Relaxed structures: In2Se3

In In2Se3, every In atom was replaced by Al, Ga or Sb. Each began in the structure of In2Se3, and the atoms and the lattice relaxed within its symmetry.

Al2Se3 (P61), relaxed in PBEsol:
{"group": "P6_1", "cell": {"a": 6.809, "c": 18.06}, "sites": [["Al", "6a", 0.0028, 0.3083, 0.9708], ["Al", "6a", 0.0078, 0.3471, 0.3365], ["Se", "6a", 0.0162, 0.3391, 0.47], ["Se", "6a", 0.0398, 0.3616, 0.1173], ["Se", "6a", 0.0549, 0.7176, 0.3267]]}

Ga2Se3 (P6122), relaxed in PBEsol:
{"group": "P6_122", "cell": {"a": 6.671, "c": 19.165}, "sites": [["Ga", "12c", 0.0055, 0.3141, 0.0269], ["Se", "6a", 0, 0.3628, "5/6"], ["Se", "12c", 0.0476, 0.3489, 0.1564]]}

Sb2Se3 (P61), relaxed in PBEsol:
{"group": "P6_1", "cell": {"a": 7.635, "c": 17.972}, "sites": [["Sb", "6a", 0.0628, 0.3632, 0.9722], ["Sb", "6a", 0.1327, 0.3996, 0.313], ["Se", "6a", 0.0221, 0.2902, 0.8263], ["Se", "6a", 0.1102, 0.3541, 0.1453], ["Se", "6a", 0.1345, 0.3829, 0.4644]]}

Sb2Se3 (P61), held on the lattice of In2Se3, relaxed in PBEsol:
{"group": "P6_1", "cell": {"a": 7.149, "c": 19.426}, "sites": [["Sb", "6a", 0.0429, 0.6826, 0.8032], ["Sb", "6a", 0.1251, 0.7521, 0.483], ["Se", "6a", 0.0089, 0.2961, 0.438], ["Se", "6a", 0.0844, 0.7083, 0.6452], ["Se", "6a", 0.1548, 0.3214, 0.6851]]}
